Relaxed structures: La2Sc2GeSi

In La2Sc2GeSi, every Ge atom was replaced by Sn or Pb. Each began in the structure of La2Sc2GeSi, and the atoms and the lattice relaxed within its symmetry.

La2Sc2GeSi (I4mm), relaxed in PBEsol (VASP):
{"group": "I4mm", "cell": {"a": 4.294, "c": 15.983}, "sites": [["Ge", "2a", 0, 0, 0.1192], ["La", "2a", 0, 0, 0.3234], ["La", "2a", 0, 0, 0.6782], ["Sc", "4b", 0, 0.5, 0.4988], ["Si", "2a", 0, 0, 0.8816]]}

La2Sc2PbSi (I4mm), held on the lattice of La2Sc2GeSi, relaxed in PBEsol (VASP):
{"group": "I4mm", "cell": {"a": 4.294, "c": 15.984}, "sites": [["La", "2a", 0, 0, 0.3273], ["La", "2a", 0, 0, 0.6871], ["Pb", "2a", 0, 0, 0.1226], ["Sc", "4b", 0, 0.5, 0.4909], ["Si", "2a", 0, 0, 0.8812]]}
